Hf3ZrW8 (R3m)

The starting structure is that of HfW2 (Fd-3m), with 1/4 of the Hf replaced by Zr in one ordered arrangement.

We optimised the atoms and lattice with plane-wave PBE in Quantum ESPRESSO, keeping the symmetry. We then ran r2SCAN+rVV10 (VASP) on the result. For comparison we relaxed it with the machine-learned potential PET-OMat-S.

Computing times, on virtual CPUs of a shared server
Method | k-points | One run
PBE (Quantum ESPRESSO) | 6×6×6 | 6 min on 8 CPUs
r2SCAN+rVV10 (VASP) | 6×6×6 | not given
PET-OMat-S | n/a | under 1 s on 1 CPU
One run is the wall time to compute the 12-atom cell from scratch, at fixed geometry with those k-points, plus any analysis of its bands, orbitals and charges, which differs between methods.

The density of states is a broadened average over interpolated bands, and can be 20% or more from the value at the Fermi level itself.

The crystal is trigonal (R3m). Its primitive cell in fractional coordinates:
a, b, c = 5.391, 5.391, 9.341 Å; α, β, γ = 90°, 106.77°, 120°
Zr 0.7499 0.8749 0.6248
Hf 0.0004 0.0002 0.0005
Hf 0.75 0.375 0.1251
Hf 0.9997 0.4999 0.4996
W 0.3745 0.437 0.312
W 0.3745 0.9375 0.312
W 0.3749 0.6875 0.0624
W 0.8749 0.9375 0.312
W 0.3755 0.9379 0.813
W 0.3755 0.4376 0.813
W 0.375 0.1875 0.5626
W 0.8751 0.4376 0.813

Property | PBE | PET-OMat-S | r2SCAN+rVV10
Formation energy (eV/atom) | −0.162 | −0.146 | n/a
Volume per atom (Å³) | 18.47 | 18.49 | n/a
Bulk modulus (GPa) | n/a | 210 | n/a
Density of states within 0.4 eV of E_F (states/eV per atom) | 0.47 | n/a | 0.42

It has no band gap in PBE.

At 0 K, PET-OMat-S finds no imaginary vibration in a supercell of 48 atoms.